Relaxed structures from a DFT study of Ti on Sn's site in SnO2 (P42/mnm)

They can include metastable forms and reference structures, such as a clean host or a free molecule. Learned potentials proposed many of the starting structures, and made any amorphous part.

A periodic cell (O48Sn23Ti), relaxed in r2SCAN:
72
Lattice="9.5187 0 0 0 9.5187 0 0 0 9.6027" pbc="T T T"
Ti 0.003 0.003 0.003
O 3.323 8.049 -0.001
O 8.109 8.106 -0.001
O 8.622 0.896 1.512
O 0.9 8.622 1.513
O 3.826 0.915 1.597
Sn 2.364 2.363 1.586
Sn 7.152 2.367 1.591
O 0.916 3.826 1.597
O 5.688 3.832 1.598
O 3.832 5.685 1.599
O 8.604 5.691 1.598
Sn 2.368 7.152 1.591
Sn 7.158 7.157 1.585
O 5.694 8.605 1.597
Sn 0.002 -0.001 3.178
Sn 4.76 -0.001 3.197
O 1.449 1.45 3.196
O 6.231 1.445 3.194
O 3.298 3.296 3.19
O 8.076 3.287 3.194
Sn 0.001 4.759 3.196
Sn 4.761 4.76 3.194
O 1.444 6.231 3.194
O 6.223 6.223 3.19
O 3.29 8.074 3.194
O 8.071 8.069 3.196
O 3.841 0.927 4.8
O 8.601 0.918 4.801
Sn 2.382 2.382 4.8
Sn 7.146 2.374 4.8
O 0.928 3.84 4.799
O 5.686 3.835 4.8
O 3.835 5.685 4.8
O 8.592 5.678 4.799
Sn 2.375 7.145 4.8
Sn 7.139 7.138 4.8
O 0.92 8.601 4.801
O 5.68 8.592 4.799
Sn 4.76 -0.001 6.402
O 1.45 1.45 6.404
O 6.23 1.445 6.405
O 3.298 3.297 6.409
O 8.076 3.288 6.405
Sn 0.001 4.76 6.402
Sn 4.761 4.76 6.406
O 1.445 6.23 6.406
O 6.223 6.223 6.41
O 3.291 8.073 6.405
O 8.071 8.068 6.404
Sn 0.001 9.518 6.426
O 3.826 0.914 8.002
Sn 2.364 2.363 8.013
Sn 7.154 2.366 8.009
O 0.916 3.826 8.002
O 5.688 3.832 8.002
O 3.832 5.687 8.002
O 8.604 5.691 8.002
Sn 2.366 7.154 8.009
Sn 7.159 7.157 8.015
O 5.694 8.604 8.002
O 8.621 0.897 8.085
O 0.9 8.622 8.087
Sn 4.761 -0.001 9.601
O 1.41 1.412 9.601
O 6.198 1.47 9.601
O 3.296 3.294 9.601
O 8.052 3.319 9.601
Sn 0.001 4.76 9.601
Sn 4.76 4.76 9.601
O 1.469 6.197 9.601
O 6.224 6.225 9.601

A periodic cell (O48Sn23Ti, charge +2), relaxed in r2SCAN:
72
Lattice="9.5187 0 0 0 9.5187 0 0 0 9.6027" pbc="T T T"
Sn 4.78 0.003 0.003
O 3.207 3.187 0.01
O 1.43 6.26 0.023
O 8.081 8.038 0.003
O 1.468 0.636 0.607
O 1.107 8.938 1.418
O 8.533 0.858 1.499
O 3.903 0.951 1.622
Sn 7.12 2.393 1.586
O 0.924 3.76 1.569
O 5.651 3.824 1.579
O 3.83 5.623 1.588
O 8.589 5.663 1.588
Sn 2.476 7.118 1.568
Sn 7.115 7.096 1.597
O 5.707 8.585 1.593
Sn 2.414 2.345 1.685
O 1.4 6.308 3.123
O 8.125 8.059 3.142
Sn 9.431 0.102 3.21
O 1.41 1.477 3.238
O 6.247 1.453 3.204
O 3.316 3.303 3.222
O 8.087 3.276 3.185
Sn 0.009 4.752 3.182
Sn 4.777 4.756 3.206
O 6.22 6.224 3.205
O 3.306 8.083 3.168
Sn 4.8 9.514 3.208
O 3.835 0.913 4.799
O 8.572 0.951 4.848
Sn 2.381 2.371 4.792
Sn 7.12 2.411 4.81
O 0.951 3.86 4.791
O 5.692 3.872 4.805
O 3.811 5.716 4.765
O 8.601 5.682 4.781
Sn 2.354 7.169 4.772
Sn 7.181 7.157 4.784
O 0.914 8.64 4.753
O 5.713 8.592 4.8
O 3.344 3.347 6.314
O 1.464 1.474 6.427
O 6.203 1.468 6.414
O 8.061 3.319 6.412
Sn 0.004 4.764 6.389
Sn 4.751 4.836 6.376
O 6.222 6.235 6.38
O 1.424 6.253 6.391
O 3.276 8.081 6.398
O 8.081 8.075 6.411
Sn 0.03 9.511 6.399
Sn 4.766 9.506 6.397
Sn 2.5 2.475 7.877
O 3.783 0.908 8.017
Sn 7.101 2.43 7.995
O 0.936 3.78 8.018
O 5.605 3.83 7.984
O 3.757 5.649 8.004
O 8.615 5.682 7.999
Sn 7.13 7.112 7.98
Sn 2.334 7.18 7.999
O 5.708 8.61 8.001
O 8.619 0.966 8.054
O 0.845 8.635 8.075
Ti 9.227 9.493 9.489
O 6.211 1.466 9.579
O 8.051 3.319 9.591
Sn 0.006 4.758 9.6
Sn 4.738 4.751 9.583
O 6.206 6.205 9.58
O 3.362 8.033 9.58

A periodic cell (O96Sn47Ti), relaxed in r2SCAN:
144
Lattice="-9.5187 -9.5187 0 9.5187 -9.5187 0 0 -9.5187 9.6027" pbc="T T T"
Ti 0.002 -19.035 0.003
O -1.465 -15.714 0
Sn -0.005 -14.273 0
O -3.302 -12.821 0
O 1.453 -12.821 0
O -6.194 -10.985 0
O -1.454 -10.973 0
O 3.303 -10.972 0
Sn -4.754 -9.524 0
Sn 0 -9.519 0.001
Sn 4.754 -9.514 0
O -8.104 -8.102 0
O -3.303 -8.066 0
O 1.454 -8.065 0
O 6.194 -8.052 0
O -6.221 -6.222 0
O -1.453 -6.216 0
O 3.302 -6.217 0
Sn -4.759 -4.759 0
Sn 0.005 -4.764 0
Sn 4.759 -4.759 0
O -3.297 -3.297 0
O 1.466 -3.324 0
O -1.415 -1.416 0
O -0.906 -18.133 1.515
O -8.613 -10.424 1.515
Sn -2.373 -16.665 1.588
Sn 2.366 -16.671 1.588
O -3.832 -15.205 1.602
O 0.92 -15.207 1.597
O -5.686 -13.351 1.603
O 3.833 -13.353 1.598
O -0.922 -13.349 1.604
Sn -7.146 -11.891 1.589
Sn -2.379 -11.898 1.604
Sn 2.378 -11.897 1.602
Sn 7.153 -11.884 1.587
O -3.83 -10.44 1.605
O 0.923 -10.442 1.608
O 5.688 -10.438 1.597
O -5.689 -8.599 1.596
O -0.923 -8.596 1.608
O 3.83 -8.597 1.604
Sn -2.378 -7.141 1.602
Sn 2.38 -7.139 1.603
O -3.834 -5.685 1.598
O 0.922 -5.689 1.604
O -0.92 -3.831 1.597
O -1.449 -20.486 3.192
Sn 0.001 -19.038 3.159
O -3.292 -17.592 3.193
O 1.448 -17.588 3.192
O -6.215 -15.734 3.204
O -1.445 -15.746 3.192
O 3.299 -15.738 3.191
Sn -4.759 -14.278 3.196
Sn 0.001 -14.278 3.2
Sn 4.76 -14.278 3.199
O -8.074 -12.811 3.193
O -3.304 -12.822 3.205
O 1.454 -12.822 3.204
O 6.22 -12.817 3.19
O -6.227 -10.964 3.193
O -1.454 -10.973 3.209
O 3.303 -10.973 3.204
Sn -4.759 -9.518 3.2
Sn 0 -9.519 3.216
Sn 4.759 -9.519 3.2
O -3.303 -8.064 3.204
O 1.454 -8.064 3.208
O -1.454 -6.216 3.204
Sn -0.001 -4.76 3.2
O 0.922 -19.959 4.777
O -5.682 -18.112 4.803
O -0.922 -18.116 4.777
O 3.835 -18.113 4.8
Sn -7.138 -16.656 4.806
Sn -2.378 -16.659 4.797
Sn 2.381 -16.656 4.797
O -8.593 -15.201 4.803
O -3.834 -15.203 4.801
O 0.925 -15.202 4.8
O 5.685 -15.203 4.802
O -5.684 -13.353 4.801
O -0.926 -13.355 4.803
O 3.834 -13.353 4.802
O 8.593 -13.354 4.8
Sn -7.14 -11.897 4.797
Sn -2.381 -11.9 4.807
Sn 2.378 -11.897 4.806
Sn 7.137 -11.9 4.796
O -3.836 -10.444 4.803
O 0.923 -10.441 4.826
O 5.683 -10.444 4.8
O -0.922 -8.597 4.826
Sn -2.378 -7.141 4.806
Sn 0.001 -23.797 6.403
O 1.454 -22.34 6.399
O -1.454 -20.492 6.394
O 3.303 -20.492 6.399
Sn -4.759 -19.037 6.403
Sn 0 -19.037 6.389
Sn 4.759 -19.038 6.403
O -3.303 -17.583 6.399
O 1.454 -17.583 6.395
O 6.226 -17.592 6.41
O -6.219 -15.738 6.412
O -1.454 -15.735 6.399
O 3.304 -15.734 6.399
O 8.073 -15.745 6.41
Sn -4.759 -14.278 6.405
Sn -0.001 -14.278 6.403
Sn 4.759 -14.278 6.407
O -3.299 -12.818 6.413
O 1.445 -12.811 6.41
O 6.215 -12.822 6.399
O -1.448 -10.968 6.411
O 3.293 -10.964 6.41
Sn 0 -9.518 6.444
O 1.449 -8.069 6.411
O 0.92 -24.725 8.007
O -0.921 -22.867 7.999
O 3.833 -22.872 8.005
Sn -2.38 -21.417 8
Sn 2.378 -21.416 8.002
O -3.83 -19.959 7.999
O 0.923 -19.961 7.996
O 5.688 -19.957 8.007
O -5.688 -18.118 8.007
O -0.923 -18.114 7.996
O 3.829 -18.116 7.999
Sn -7.153 -16.671 8.015
Sn -2.378 -16.659 8.002
Sn 2.38 -16.658 8
Sn 7.147 -16.666 8.014
O -3.834 -15.204 8.005
O 0.922 -15.208 7.999
O 5.687 -15.205 8.001
O 3.832 -13.351 8.001
O -0.92 -13.35 8.007
Sn -2.365 -11.884 8.015
Sn 2.372 -11.891 8.014
O 8.613 -18.132 8.087
O 0.907 -10.423 8.087

A periodic cell (O96Sn47Ti, charge +2), relaxed in r2SCAN:
144
Lattice="-9.5187 -9.5187 0 9.5187 -9.5187 0 0 -9.5187 9.6027" pbc="T T T"
Sn 0.004 -14.296 0.001
Sn 4.733 -14.304 0.002
Sn -4.73 -9.514 0.011
O -3.31 -8.046 0
O -6.321 -6.342 0.012
Sn -0.001 -4.746 0
O 1.422 -3.228 0.033
O -1.447 -1.469 0.01
O -8.058 -8.885 0.624
O -8.412 -10.098 1.426
O -0.984 -18.189 1.511
Sn -2.404 -16.662 1.589
O 0.91 -15.309 1.577
O -3.828 -15.198 1.585
O -5.655 -13.366 1.595
O -0.905 -13.383 1.605
O 3.81 -13.399 1.597
Sn -7.034 -11.911 1.576
Sn -2.361 -11.911 1.596
Sn 2.369 -11.909 1.596
Sn 7.094 -11.926 1.604
O -3.82 -10.453 1.605
O 0.921 -10.452 1.592
O 5.689 -10.442 1.59
O -5.62 -8.567 1.631
O -0.929 -8.59 1.592
O 3.834 -8.594 1.594
Sn -2.371 -7.129 1.601
Sn 2.383 -7.128 1.581
O -3.87 -5.704 1.598
O 0.937 -5.652 1.595
O -0.948 -3.824 1.585
Sn 2.415 -16.694 1.71
O -8.119 -12.704 3.133
O -1.409 -20.497 3.153
Sn -0.079 -18.943 3.221
O -3.305 -17.59 3.199
O -1.436 -15.781 3.191
O -6.205 -15.726 3.172
Sn -4.74 -14.279 3.192
Sn 0.008 -14.313 3.204
Sn 4.762 -14.28 3.216
O 1.457 -12.853 3.192
O -3.291 -12.822 3.196
O 6.211 -12.817 3.215
O -1.445 -10.973 3.193
O 3.306 -10.991 3.192
O -6.218 -10.94 3.181
Sn -4.716 -9.521 3.218
Sn -0.005 -9.515 3.186
Sn 4.748 -9.522 3.193
O -3.278 -8.06 3.21
O 1.446 -8.063 3.165
O -1.454 -6.192 3.197
Sn -0.002 -4.731 3.182
O 1.423 -17.566 3.272
O 3.308 -15.735 3.256
Sn 2.367 -7.145 4.732
O -0.914 -22.858 4.79
Sn -2.362 -21.403 4.803
Sn 2.364 -21.386 4.783
O 0.904 -19.927 4.77
O -0.968 -18.102 4.837
O 3.843 -18.118 4.807
Sn -2.406 -16.645 4.809
O -8.58 -15.18 4.776
O -3.829 -15.181 4.792
O 0.929 -15.206 4.819
O 5.688 -15.193 4.817
O -0.924 -13.363 4.796
O -5.696 -13.329 4.766
O 3.828 -13.344 4.801
Sn -2.357 -11.893 4.79
Sn 2.37 -11.904 4.794
O -3.82 -10.449 4.816
O 0.932 -10.438 4.785
O 5.694 -10.438 4.788
O -0.902 -8.584 4.811
O 3.824 -8.598 4.796
Sn -2.368 -7.128 4.802
Sn 2.391 -16.657 4.86
O -6.188 -15.7 6.291
Sn 0.005 -23.8 6.389
O 1.457 -22.346 6.386
O -1.442 -20.492 6.401
O 3.306 -20.501 6.398
Sn -4.763 -19.048 6.394
Sn 0.003 -19.035 6.416
Sn 4.765 -19.038 6.408
O -3.341 -17.564 6.411
O 1.449 -17.581 6.428
O 6.238 -17.59 6.408
O -1.478 -15.714 6.408
O 3.312 -15.72 6.429
O 8.084 -15.741 6.407
Sn -0.005 -14.272 6.405
Sn -4.755 -14.237 6.373
Sn 4.747 -14.244 6.404
O -3.303 -12.816 6.386
O 1.427 -12.789 6.41
O 6.22 -12.808 6.4
O -1.452 -10.961 6.417
O 3.271 -10.948 6.403
Sn 0.026 -9.531 6.389
O 1.468 -8.049 6.398
Sn -7.024 -16.57 7.864
O 0.927 -24.802 8.013
O -0.903 -22.892 7.997
O 3.788 -22.929 8.001
Sn -2.369 -21.417 7.998
Sn 2.37 -21.42 7.997
O 0.923 -19.969 8.005
O 5.697 -19.965 8.01
O -3.83 -19.943 7.997
O -5.74 -18.127 8.021
O -0.934 -18.11 8.005
O 3.833 -18.114 7.999
Sn -2.384 -16.651 8.004
Sn 2.379 -16.648 8.014
Sn 7.105 -16.617 7.996
O -3.901 -15.23 7.997
O 0.929 -15.177 8.01
O 5.678 -15.174 7.989
O -0.929 -13.336 8.008
O 3.811 -13.327 8.007
Sn -2.403 -11.923 7.988
Sn 2.345 -11.859 8.006
O 8.626 -18.076 8.057
O 0.849 -10.397 8.074
Ti 9.231 -19.07 9.491
O -1.455 -25.262 9.597
O 1.465 -22.377 9.597
O 6.189 -22.352 9.591
O -3.289 -22.343 9.595
O -6.167 -20.498 9.588
O -1.445 -20.503 9.598
O 3.31 -20.518 9.598
Sn -0.001 -19.034 9.601
Sn 4.742 -19.039 9.597
O 1.452 -17.575 9.601
O 6.212 -17.589 9.581
O -1.47 -15.711 9.6
O 3.312 -15.72 9.598
Sn 4.765 -14.267 9.586

A periodic cell (O48Sn23Ti, charge +2), relaxed in HSE06:
72
Lattice="9.5187 0 0 0 9.5187 0 0 0 9.6027" pbc="T T T"
Sn 4.768 0.005 0
O 3.197 3.178 0.006
O 1.441 6.256 0.024
O 8.082 8.05 0.002
O 1.432 0.613 0.628
O 1.09 8.94 1.417
O 8.528 0.848 1.504
O 3.89 0.942 1.622
Sn 7.124 2.385 1.586
O 0.921 3.764 1.572
O 5.654 3.825 1.579
O 3.847 5.622 1.581
O 8.596 5.668 1.585
Sn 2.486 7.107 1.568
Sn 7.117 7.106 1.6
O 5.698 8.59 1.59
Sn 2.41 2.345 1.684
O 1.421 6.295 3.123
O 8.117 8.063 3.149
Sn 9.427 0.105 3.21
O 1.413 1.48 3.236
O 6.244 1.458 3.206
O 3.312 3.299 3.217
O 8.079 3.276 3.185
Sn 0.004 4.755 3.181
Sn 4.78 4.755 3.204
O 6.227 6.226 3.202
O 3.304 8.073 3.166
Sn 4.793 9.515 3.207
O 3.835 0.915 4.799
O 8.581 0.946 4.847
Sn 2.376 2.375 4.789
Sn 7.123 2.406 4.81
O 0.938 3.861 4.791
O 5.693 3.874 4.803
O 3.824 5.714 4.766
O 8.604 5.685 4.781
Sn 2.357 7.168 4.772
Sn 7.178 7.159 4.785
O 0.909 8.643 4.753
O 5.706 8.598 4.8
O 3.342 3.35 6.313
O 1.472 1.483 6.429
O 6.208 1.471 6.415
O 8.058 3.313 6.413
Sn -0.001 4.766 6.389
Sn 4.76 4.841 6.374
O 1.435 6.247 6.389
O 6.228 6.241 6.383
O 3.272 8.077 6.399
O 8.075 8.075 6.408
Sn 0.034 9.507 6.402
Sn 4.761 9.512 6.397
Sn 2.504 2.488 7.869
O 3.784 0.918 8.01
Sn 7.104 2.424 7.997
O 0.936 3.786 8.013
O 5.616 3.839 7.984
O 3.779 5.652 8.007
O 8.617 5.681 8
Sn 7.132 7.121 7.978
Sn 2.333 7.176 7.998
O 5.695 8.613 8
O 8.621 0.944 8.073
O 0.838 8.631 8.067
Ti 9.225 9.48 9.491
O 6.205 1.47 9.579
O 8.049 3.313 9.591
Sn 0.007 4.755 9.6
Sn 4.76 4.755 9.582
O 6.22 6.216 9.582
O 3.348 8.033 9.582

A periodic cell (O48Sn23Ti), relaxed in HSE06:
72
Lattice="9.5187 0 0 0 9.5187 0 0 0 9.6027" pbc="T T T"
Ti 0.003 0.003 0.003
O 3.321 8.047 -0.001
O 8.107 8.104 -0.001
O 8.623 0.894 1.512
O 0.898 8.624 1.513
O 3.828 0.913 1.597
Sn 2.364 2.363 1.586
Sn 7.152 2.367 1.591
O 0.915 3.828 1.597
O 5.686 3.834 1.598
O 3.834 5.683 1.599
O 8.605 5.69 1.597
Sn 2.368 7.152 1.591
Sn 7.158 7.157 1.585
O 5.692 8.607 1.598
Sn 0.002 -0.001 3.178
Sn 4.76 -0.001 3.197
O 6.233 1.447 3.194
O 1.451 1.452 3.196
O 3.296 3.294 3.19
O 8.074 3.285 3.194
Sn 0.001 4.759 3.196
Sn 4.761 4.76 3.194
O 1.446 6.233 3.194
O 6.225 6.225 3.19
O 3.288 8.072 3.194
O 8.069 8.067 3.196
O 3.842 0.925 4.8
O 8.603 0.916 4.801
Sn 2.382 2.381 4.8
Sn 7.146 2.374 4.8
O 0.927 3.842 4.799
O 5.684 3.837 4.8
O 3.837 5.683 4.8
O 8.594 5.676 4.799
Sn 2.375 7.145 4.8
Sn 7.139 7.138 4.8
O 0.918 8.603 4.801
O 5.678 8.594 4.8
Sn 4.76 -0.001 6.402
O 6.232 1.447 6.405
O 1.452 1.452 6.404
O 3.296 3.295 6.409
O 8.073 3.286 6.405
Sn 0.001 4.76 6.402
Sn 4.761 4.76 6.406
O 1.448 6.232 6.406
O 6.225 6.225 6.41
O 3.289 8.071 6.405
O 8.069 8.066 6.404
Sn 0.001 9.518 6.426
O 3.828 0.912 8.002
Sn 2.364 2.363 8.013
Sn 7.154 2.366 8.009
O 0.914 3.828 8.002
O 5.686 3.834 8.002
O 3.833 5.685 8.002
O 8.606 5.689 8.002
Sn 2.366 7.154 8.009
Sn 7.159 7.157 8.015
O 5.692 8.606 8.002
O 8.623 0.895 8.085
O 0.898 8.624 8.088
Sn 4.761 -0.001 9.601
O 1.412 1.414 9.601
O 6.2 1.472 9.601
O 3.294 3.292 9.601
O 8.05 3.317 9.601
Sn 0.001 4.76 9.601
Sn 4.76 4.761 9.601
O 1.472 6.2 9.601
O 6.226 6.227 9.601

A periodic cell (O48Sn23Ti, charge +1, net moment 1 μB), relaxed in HSE06:
72
Lattice="9.5187 0 0 0 9.5187 0 0 0 9.6027" pbc="T T T"
O 1.385 1.396 0.016
O 6.22 1.462 0.02
O 8.059 3.299 0.021
Sn 0.003 4.761 0.002
O 8.124 8.134 0.016
Sn 4.759 9.517 0.002
O 8.591 0.928 1.536
O 0.886 8.634 1.517
O 3.829 0.918 1.598
Sn 2.37 2.369 1.591
Sn 7.049 2.471 1.598
O 0.914 3.828 1.599
O 5.636 3.884 1.602
O 3.825 5.694 1.596
O 8.602 5.691 1.598
Sn 2.371 7.148 1.591
Sn 7.151 7.15 1.591
O 5.692 8.606 1.599
O 1.428 1.449 3.184
O 6.233 1.452 3.178
O 3.288 3.299 3.195
O 8.068 3.286 3.178
Sn 0.004 4.762 3.199
Sn 4.732 4.788 3.211
O 1.444 6.245 3.198
O 6.221 6.232 3.195
O 3.276 8.075 3.197
O 8.071 8.091 3.184
Sn 0.07 9.449 3.228
Sn 4.757 9.516 3.199
O 3.836 0.925 4.798
O 8.61 0.909 4.772
Sn 2.379 2.386 4.802
Sn 7.149 2.37 4.794
O 0.919 3.839 4.8
O 5.689 3.832 4.786
O 3.842 5.678 4.819
O 8.595 5.684 4.798
Sn 2.392 7.127 4.813
Sn 7.134 7.141 4.802
O 0.937 8.583 4.84
O 5.681 8.601 4.8
Sn 4.759 0.006 6.404
Sn 9.493 0.027 6.403
O 1.447 1.447 6.405
O 6.244 1.444 6.407
O 3.3 3.29 6.41
O 8.076 3.276 6.407
Sn 4.788 4.732 6.404
Sn 9.513 4.761 6.404
O 1.457 6.218 6.413
O 6.23 6.22 6.41
O 3.302 8.062 6.413
O 8.073 8.072 6.404
O 3.824 0.916 8.01
Sn 2.359 2.368 8.011
Sn 7.165 2.355 8.017
O 0.906 3.824 8.007
O 5.695 3.825 8.02
O 3.853 5.666 7.99
O 8.603 5.696 8.01
Sn 2.41 7.11 8.001
Sn 7.152 7.161 8.011
O 0.923 8.598 8.048
O 5.696 8.614 8.007
O 8.64 0.88 8.079
Ti 0.111 9.411 9.479
O 3.282 3.29 9.6
Sn 4.744 4.776 9.592
O 1.465 6.214 9.596
O 6.229 6.238 9.6
O 3.306 8.055 9.596

A periodic cell (O48Sn23Ti, charge +2), relaxed in DD-RSH-CAM:
72
Lattice="9.5187 0 0 0 9.5187 0 0 0 9.6027" pbc="T T T"
O 3.182 3.161 0.006
O 1.452 6.251 0.021
O 8.074 8.054 0.002
O 1.401 0.602 0.656
O 1.071 8.943 1.426
O 8.516 0.846 1.514
O 3.88 0.932 1.619
Sn 7.122 2.381 1.589
O 0.918 3.767 1.571
O 5.656 3.826 1.576
O 3.862 5.625 1.579
O 8.605 5.673 1.587
Sn 2.494 7.096 1.569
Sn 7.116 7.11 1.602
O 5.692 8.591 1.59
Sn 2.41 2.344 1.692
O 1.437 6.283 3.126
Sn 9.425 0.107 3.213
O 1.416 1.48 3.239
O 6.237 1.463 3.208
O 3.312 3.298 3.219
O 8.073 3.278 3.186
Sn 0.004 4.753 3.182
Sn 4.785 4.752 3.205
O 6.234 6.226 3.201
O 3.303 8.069 3.165
O 8.106 8.067 3.152
Sn 4.792 9.517 3.206
O 3.836 0.913 4.797
O 8.583 0.949 4.848
Sn 2.377 2.378 4.789
Sn 7.122 2.408 4.81
O 0.932 3.858 4.79
O 5.694 3.877 4.803
O 3.835 5.715 4.763
O 8.608 5.688 4.781
Sn 2.36 7.165 4.772
Sn 7.175 7.16 4.785
O 0.906 8.64 4.753
O 5.699 8.598 4.798
O 3.344 3.356 6.306
O 1.475 1.486 6.426
O 6.211 1.472 6.413
O 8.057 3.312 6.414
Sn 0 4.767 6.387
Sn 4.763 4.84 6.372
O 1.443 6.245 6.388
O 6.232 6.241 6.383
O 3.27 8.075 6.398
O 8.07 8.075 6.407
Sn 0.034 9.506 6.399
Sn 4.761 9.513 6.394
Sn 2.508 2.495 7.857
O 3.798 0.925 8.005
Sn 7.104 2.421 7.995
O 0.94 3.799 8.009
O 5.619 3.843 7.986
O 3.793 5.653 8.009
O 8.619 5.68 7.998
Sn 7.131 7.123 7.976
Sn 2.337 7.172 7.996
O 5.688 8.612 7.998
O 8.617 0.936 8.074
O 0.836 8.627 8.057
Ti 9.227 9.475 9.492
Sn 4.771 0.007 9.6
O 6.202 1.478 9.579
O 8.047 3.309 9.59
Sn 0.005 4.755 9.598
Sn 4.774 4.761 9.582
O 6.23 6.22 9.582
O 3.336 8.043 9.583

A periodic cell (O48Sn23Ti), relaxed in DD-RSH-CAM:
72
Lattice="9.5187 0 0 0 9.5187 0 0 0 9.6027" pbc="T T T"
Ti 0.003 0.003 0.002
O 8.624 0.894 1.52
O 0.897 8.624 1.521
O 3.831 0.911 1.597
Sn 2.364 2.362 1.593
Sn 7.15 2.369 1.588
O 0.913 3.832 1.598
O 5.682 3.839 1.598
O 3.839 5.68 1.598
O 8.608 5.687 1.597
Sn 2.37 7.15 1.589
Sn 7.158 7.157 1.592
O 5.689 8.608 1.598
Sn 0.001 0 3.18
Sn 4.76 0.001 3.197
O 1.452 1.452 3.198
O 6.234 1.451 3.192
O 3.294 3.292 3.194
O 8.07 3.285 3.192
Sn 0.001 4.759 3.197
Sn 4.761 4.759 3.195
O 1.451 6.234 3.193
O 6.227 6.227 3.194
O 3.287 8.068 3.193
O 8.068 8.067 3.199
O 3.844 0.921 4.8
O 8.602 0.916 4.8
Sn 2.382 2.381 4.8
Sn 7.144 2.375 4.8
O 0.923 3.844 4.8
O 5.682 3.839 4.8
O 3.839 5.68 4.799
O 8.598 5.675 4.8
Sn 2.377 7.143 4.8
Sn 7.139 7.138 4.8
O 0.918 8.602 4.8
O 5.676 8.597 4.8
Sn 0.001 0.001 6.421
Sn 4.76 0 6.402
O 1.453 1.453 6.401
O 6.234 1.451 6.407
O 3.294 3.293 6.406
O 8.069 3.285 6.407
Sn 0.001 4.759 6.403
Sn 4.76 4.759 6.405
O 1.451 6.234 6.407
O 6.226 6.226 6.406
O 3.287 8.068 6.407
O 8.069 8.066 6.402
O 3.831 0.911 8.002
Sn 2.363 2.362 8.007
Sn 7.151 2.369 8.011
O 0.913 3.831 8.002
O 5.682 3.838 8.002
O 3.839 5.68 8.002
O 8.608 5.687 8.002
Sn 2.37 7.15 8.011
Sn 7.157 7.157 8.007
O 5.689 8.608 8.002
O 8.623 0.895 8.078
O 0.897 8.623 8.078
Sn 4.76 0.001 9.601
O 1.419 1.419 9.602
O 6.206 1.469 9.601
O 3.286 3.285 9.601
O 8.052 3.313 9.601
Sn 0.001 4.759 9.601
Sn 4.76 4.759 9.601
O 1.469 6.206 9.601
O 6.234 6.234 9.601
O 3.315 8.049 9.601
O 8.101 8.098 9.601

A periodic cell (O48Sn23Ti, charge +1, net moment 1 μB), relaxed in DD-RSH-CAM:
72
Lattice="9.5187 0 0 0 9.5187 0 0 0 9.6027" pbc="T T T"
O 1.387 1.393 0.012
O 6.219 1.47 0.022
O 8.05 3.3 0.022
Sn 0.003 4.76 0.001
O 8.127 8.132 0.012
Sn 4.76 9.517 0.001
O 8.586 0.934 1.548
O 0.883 8.637 1.519
O 3.831 0.915 1.597
Sn 2.366 2.365 1.59
Sn 7.034 2.486 1.598
O 0.909 3.826 1.599
O 5.626 3.894 1.6
O 3.826 5.693 1.596
O 8.605 5.688 1.597
Sn 2.372 7.147 1.59
Sn 7.155 7.154 1.59
O 5.693 8.611 1.599
O 1.432 1.444 3.186
O 6.229 1.462 3.177
O 3.284 3.296 3.193
O 8.058 3.29 3.177
Sn 0.003 4.762 3.198
Sn 4.73 4.79 3.212
O 1.448 6.245 3.198
O 6.224 6.236 3.193
O 3.275 8.071 3.198
O 8.076 8.088 3.186
Sn 0.078 9.442 3.236
Sn 4.758 9.517 3.198
O 3.838 0.921 4.798
O 8.615 0.904 4.774
Sn 2.38 2.385 4.802
Sn 7.15 2.37 4.794
O 0.916 3.839 4.798
O 5.686 3.835 4.786
O 3.844 5.676 4.818
O 8.599 5.681 4.798
Sn 2.395 7.125 4.814
Sn 7.134 7.139 4.802
O 0.939 8.582 4.845
O 5.681 8.604 4.798
Sn 4.761 0.005 6.404
Sn 9.494 0.026 6.404
O 1.449 1.448 6.403
O 6.246 1.448 6.407
O 3.298 3.287 6.409
O 8.072 3.273 6.407
Sn 4.788 4.733 6.404
Sn 9.515 4.758 6.404
O 1.462 6.218 6.414
O 6.232 6.223 6.409
O 3.302 8.057 6.414
O 8.072 8.07 6.403
O 3.828 0.913 8.008
Sn 2.36 2.366 8.009
Sn 7.164 2.356 8.018
O 0.906 3.826 8.007
O 5.691 3.829 8.02
O 3.854 5.665 7.989
O 8.607 5.691 8.008
Sn 2.411 7.109 8.002
Sn 7.155 7.16 8.009
O 0.922 8.598 8.049
O 5.694 8.615 8.007
O 8.644 0.876 8.076
Ti 0.113 9.409 9.474
O 3.276 3.286 9.601
Sn 4.739 4.78 9.591
O 1.467 6.216 9.596
O 6.233 6.243 9.601
O 3.304 8.053 9.596
